Relaxed structures: YSc2InN4

Biaxial strain was applied to YSc2InN4 in the (100) plane. Positive strain is tensile. Indices refer to the conventional cell of the ordered crystal (Pmmm). On the tetragonal axes of the simpler crystal in which Y and In aren't told apart, (100) is of the type {100}. The atoms and the rest of the lattice relaxed, so that the only stress is the imposed one.

YSc2InN4 (Pmmm), +1% biaxial strain in the (100) plane, relaxed in PBEsol (VASP):
{"group": "Pmmm", "cell": {"a": 3.26, "b": 4.718, "c": 6.532}, "sites": [["In", "1h", 0.5, 0.5, 0.5], ["N", "1b", 0.5, 0, 0], ["N", "1d", 0.5, 0, 0.5], ["N", "2r", 0, 0.5, 0.253], ["Sc", "2q", 0, 0, 0.2554], ["Y", "1f", 0.5, 0.5, 0]]}

YSc2InN4 (Pmmm), +2% biaxial strain in the (100) plane, relaxed in PBEsol (VASP):
{"group": "Pmmm", "cell": {"a": 3.245, "b": 4.765, "c": 6.597}, "sites": [["In", "1h", 0.5, 0.5, 0.5], ["N", "1b", 0.5, 0, 0], ["N", "1d", 0.5, 0, 0.5], ["N", "2r", 0, 0.5, 0.2533], ["Sc", "2q", 0, 0, 0.2557], ["Y", "1f", 0.5, 0.5, 0]]}

YSc2InN4 (Pmmm), +3% biaxial strain in the (100) plane, relaxed in PBEsol (VASP):
{"group": "Pmmm", "cell": {"a": 3.231, "b": 4.811, "c": 6.661}, "sites": [["In", "1h", 0.5, 0.5, 0.5], ["N", "1b", 0.5, 0, 0], ["N", "1d", 0.5, 0, 0.5], ["N", "2r", 0, 0.5, 0.2535], ["Sc", "2q", 0, 0, 0.2559], ["Y", "1f", 0.5, 0.5, 0]]}

YSc2InN4 (Pmmm), +3% biaxial strain in the (100) plane, other dimensions held, relaxed in PBEsol (VASP):
{"group": "Pmmm", "cell": {"a": 3.276, "b": 4.811, "c": 6.661}, "sites": [["In", "1h", 0.5, 0.5, 0.5], ["N", "1b", 0.5, 0, 0], ["N", "1d", 0.5, 0, 0.5], ["N", "2r", 0, 0.5, 0.253], ["Sc", "2q", 0, 0, 0.2558], ["Y", "1f", 0.5, 0.5, 0]]}
